Relaxed structures: K2TaNbO6

In K2TaNbO6, one K atom in 8 was replaced by Na, Sr or Ba. All runs used one cell of 40 atoms, in which the atoms and the lattice relaxed.

K2TaNbO6 (Imm2), relaxed in HISS:
{"group": "Imm2", "cell": {"a": 5.632, "b": 7.913, "c": 5.642}, "sites": [["K", "4d", 0, 0.25, 0.5157], ["Nb", "2a", 0, 0, 0.0061], ["O", "4c", 0.248, 0, 0.7787], ["O", "4c", 0.2485, 0.5, 0.7782], ["O", "4d", 0, 0.2497, 0.0289], ["Ta", "2b", 0, 0.5, 0.0068]]}

Na substituting for K in K2TaNbO6 (Imm2), 1 in 8, relaxed in r2SCAN:
40
Lattice="-5.6621 -0.0039 -5.6755 -5.6621 0.0039 5.6755 -5.6621 7.9569 0.0055" pbc="T T T"
O -8.493 1.971 -3.042
O -8.493 5.949 -3.004
K -5.661 1.996 -2.927
Nb -8.493 4.002 -2.873
K -11.325 5.976 -2.926
O -9.907 3.955 -1.585
O -7.079 3.955 -1.585
O -9.898 7.943 -1.577
O -12.745 7.953 -1.585
O -11.345 1.975 -0.169
O -5.641 1.975 -0.169
O -11.327 5.949 -0.161
O -5.659 5.949 -0.161
K -8.493 1.998 -0.09
K -14.155 5.985 -0.086
K -8.493 5.973 -0.085
Nb -5.653 0.039 -0.034
Ta -11.329 4.006 -0.034
Ta -5.657 4.006 -0.034
Na -2.831 2.046 0.08
O -4.237 0.003 1.242
O -1.425 0.003 1.242
O -12.751 3.944 1.239
O -4.235 3.944 1.239
O -9.924 3.96 1.258
O -7.062 3.96 1.258
O -15.583 7.951 1.262
O -12.727 7.951 1.262
O -8.493 1.976 2.672
K -5.663 2 2.749
K -11.323 5.98 2.75
O -8.493 5.956 2.674
Ta -8.493 0.036 2.81
Ta -2.831 0.026 2.797
Nb -8.493 3.996 2.819
O -9.897 3.96 4.102
O -7.089 3.96 4.102
O -12.75 7.947 4.099
O -9.903 7.957 4.09
Nb -5.671 0.043 5.641

Na substituting for K in K2TaNbO6 (Imm2), 1 in 8, relaxed in PBEsol:
40
Lattice="-5.644 -0.0014 -5.6521 -5.644 0.0014 5.6521 -5.644 7.9449 0.002" pbc="T T T"
O -8.466 1.979 -3.021
O -8.466 5.949 -2.989
K -5.643 1.989 -2.918
Nb -8.466 3.982 -2.877
K -11.288 5.963 -2.919
O -7.054 0.003 -1.575
O -9.879 3.957 -1.574
O -7.053 3.957 -1.574
O -9.872 7.941 -1.564
O -11.307 1.979 -0.164
O -5.625 1.979 -0.164
O -11.289 5.951 -0.159
O -5.643 5.951 -0.159
K -8.466 1.99 -0.094
K -14.11 5.969 -0.091
K -8.466 5.959 -0.091
Nb -5.637 0.021 -0.048
Na -2.822 2.012 0.042
Ta -11.292 3.984 -0.049
Ta -5.64 3.984 -0.049
O -4.221 0.008 1.244
O -1.423 0.008 1.244
O -12.712 3.949 1.243
O -4.22 3.949 1.243
O -9.884 0 1.258
O -7.048 0 1.258
O -9.885 3.961 1.259
O -7.047 3.961 1.259
O -8.466 1.981 2.667
K -5.645 1.991 2.734
K -11.288 5.965 2.733
O -8.466 5.953 2.664
Ta -8.466 0.018 2.784
Ta -2.822 0.011 2.772
Nb -8.466 3.976 2.79
O -4.234 0.005 4.077
O -9.871 3.962 4.088
O -7.062 3.962 4.088
O -12.704 7.942 4.088
Nb -5.651 0.022 5.604

Na substituting for K in K2TaNbO6 (Imm2), 1 in 8, relaxed in HISS:
40
Lattice="-5.6205 -0.0017 -5.6308 -5.6205 0.0017 5.6308 -5.6205 7.9109 0.0024" pbc="T T T"
O -8.431 1.972 -3.011
O -8.431 5.922 -2.976
K -5.62 1.981 -2.908
Nb -8.431 3.96 -2.864
K -11.241 5.938 -2.908
O -7.03 0.003 -1.57
O -9.83 3.938 -1.572
O -7.032 3.938 -1.572
O -9.825 7.907 -1.558
O -11.262 1.966 -0.163
O -5.599 1.966 -0.163
O -11.242 5.924 -0.157
O -5.619 5.924 -0.157
K -8.431 1.982 -0.093
K -14.051 5.946 -0.09
K -8.431 5.934 -0.09
Nb -5.611 0.031 -0.045
Ta -11.245 3.975 -0.047
Ta -5.616 3.975 -0.047
Na -2.81 2.013 0.05
O -9.852 0.001 1.25
O -7.009 0.001 1.25
O -4.211 0.008 1.235
O -1.41 0.008 1.235
O -12.656 3.93 1.237
O -4.206 3.93 1.237
O -9.85 3.942 1.254
O -7.011 3.942 1.254
O -8.431 1.974 2.659
K -5.621 1.983 2.723
K -11.24 5.94 2.723
O -8.431 5.926 2.657
Ta -8.431 0.015 2.776
Ta -2.81 0.007 2.764
Nb -8.431 3.953 2.785
O -4.211 0.005 4.061
O -9.82 3.941 4.071
O -7.041 3.941 4.071
O -12.657 7.909 4.073
Nb -5.629 0.033 5.586

Na substituting for K in K2TaNbO6 (Imm2), 1 in 8, relaxed in HSE06:
40
Lattice="-5.6613 0.0001 -5.6805 -5.6613 -0.0001 5.6805 -5.6613 7.9225 -0.0001" pbc="T T T"
O -8.492 1.983 -3.055
O -8.492 5.939 -3.019
K -5.66 1.98 -2.924
Nb -8.492 3.959 -2.863
K -11.323 5.942 -2.926
O -7.086 0.009 -1.597
O -4.23 0.005 -1.585
O -9.895 3.952 -1.599
O -7.089 3.952 -1.599
O -11.343 1.978 -0.18
O -5.641 1.978 -0.18
O -11.323 5.943 -0.174
O -5.661 5.943 -0.174
K -8.492 1.981 -0.085
K -14.153 5.948 -0.083
K -8.492 5.936 -0.082
Nb -5.653 0.009 -0.019
Ta -11.33 3.96 -0.023
Ta -5.654 3.96 -0.023
Na -2.831 1.99 0.094
O -9.931 0.006 1.25
O -7.053 0.006 1.25
O -4.243 0.019 1.232
O -1.418 0.019 1.232
O -12.744 3.941 1.233
O -4.24 3.941 1.233
O -9.929 3.955 1.251
O -7.055 3.955 1.251
O -8.492 1.983 2.662
O -8.492 5.941 2.662
Ta -8.492 0.006 2.828
K -5.662 1.98 2.757
Nb -8.492 3.948 2.834
K -11.322 5.942 2.754
Ta -8.492 7.919 2.813
O -7.093 0.005 4.095
O -4.236 0.009 4.084
O -9.888 3.955 4.093
O -7.096 3.955 4.093
Nb -5.67 0.009 5.662

Sr substituting for K in K2TaNbO6 (Imm2), 1 in 8, relaxed in r2SCAN:
{"group": "I-42m", "cell": {"a": 7.995, "c": 15.99}, "sites": [["K", "2a", 0, 0, 0], ["K", "4c", 0, 0.5, 0], ["K", "4d", 0, 0.5, 0.25], ["K", "4e", 0, 0, 0.2497], ["Nb", "8i", 0.2491, 0.2491, 0.1255], ["O", "8i", 0.2449, 0.2449, 0.4998], ["O", "8i", 0.25, 0.25, 0.2502], ["O", "16j", 0.0004, 0.2506, 0.8757], ["O", "16j", 0.0004, 0.2459, 0.3768], ["Sr", "2b", 0, 0, 0.5], ["Ta", "8i", 0.2493, 0.2493, 0.8747]]}

Sr substituting for K in K2TaNbO6 (Imm2), 1 in 8, relaxed in PBEsol:
{"group": "I-42m", "cell": {"a": 7.978, "c": 15.956}, "sites": [["K", "2a", 0, 0, 0], ["K", "4c", 0, 0.5, 0], ["K", "4d", 0, 0.5, 0.25], ["K", "4e", 0, 0, 0.2497], ["Nb", "8i", 0.2492, 0.2492, 0.1254], ["O", "8i", 0.2446, 0.2446, 0.4999], ["O", "8i", 0.25, 0.25, 0.2501], ["O", "16j", 0.0001, 0.2507, 0.8758], ["O", "16j", 0.0002, 0.2458, 0.3768], ["Sr", "2b", 0, 0, 0.5], ["Ta", "8i", 0.2494, 0.2494, 0.8747]]}

Sr substituting for K in K2TaNbO6 (Imm2), 1 in 8, relaxed in HSE06:
{"group": "I-42m", "cell": {"a": 7.975, "c": 15.956}, "sites": [["K", "2a", 0, 0, 0], ["K", "4c", 0, 0.5, 0], ["K", "4d", 0, 0.5, 0.25], ["K", "4e", 0, 0, 0.2499], ["Nb", "8i", 0.2489, 0.2489, 0.1255], ["O", "8i", 0.245, 0.245, 0.4999], ["O", "8i", 0.25, 0.25, 0.75], ["O", "16j", 0.0001, 0.2456, 0.3769], ["O", "16j", 0.0001, 0.2508, 0.1244], ["Sr", "2b", 0, 0, 0.5], ["Ta", "8i", 0.2495, 0.2495, 0.8747]]}

Ba substituting for K in K2TaNbO6 (Imm2), 1 in 8, relaxed in r2SCAN:
{"group": "I-42m", "cell": {"a": 8.014, "c": 16.028}, "sites": [["Ba", "2b", 0, 0, 0.5], ["K", "2a", 0, 0, 0], ["K", "4c", 0, 0.5, 0], ["K", "4d", 0, 0.5, 0.25], ["K", "4e", 0, 0, 0.2503], ["Nb", "8i", 0.2478, 0.2478, 0.1262], ["O", "8i", 0.2485, 0.2485, 0.4997], ["O", "8i", 0.2499, 0.2499, 0.7501], ["O", "16j", 0.0003, 0.2495, 0.8748], ["O", "16j", 0.0007, 0.2488, 0.3757], ["Ta", "8i", 0.2487, 0.2487, 0.8745]]}

Ba substituting for K in K2TaNbO6 (Imm2), 1 in 8, relaxed in PBEsol:
{"group": "I-42m", "cell": {"a": 7.995, "c": 15.989}, "sites": [["Ba", "2b", 0, 0, 0.5], ["K", "2a", 0, 0, 0], ["K", "4c", 0, 0.5, 0], ["K", "4d", 0, 0.5, 0.25], ["K", "4e", 0, 0, 0.2501], ["Nb", "8i", 0.2483, 0.2483, 0.1259], ["O", "8i", 0.248, 0.248, 0.4999], ["O", "8i", 0.2499, 0.2499, 0.75], ["O", "16j", 0.0001, 0.2497, 0.875], ["O", "16j", 0.0004, 0.2484, 0.3759], ["Ta", "8i", 0.2487, 0.2487, 0.8744]]}

Ba substituting for K in K2TaNbO6 (Imm2), 1 in 8, relaxed in HSE06:
{"group": "I-42m", "cell": {"a": 7.993, "c": 15.992}, "sites": [["Ba", "2b", 0, 0, 0.5], ["K", "2a", 0, 0, 0], ["K", "4c", 0, 0.5, 0], ["K", "4d", 0, 0.5, 0.25], ["K", "4e", 0, 0, 0.2503], ["Nb", "8i", 0.2477, 0.2477, 0.1262], ["O", "8i", 0.2483, 0.2483, 0.4998], ["O", "8i", 0.2498, 0.2498, 0.7499], ["O", "16j", 0.0003, 0.2497, 0.1252], ["O", "16j", 0.0003, 0.2484, 0.3758], ["Ta", "8i", 0.249, 0.249, 0.8745]]}
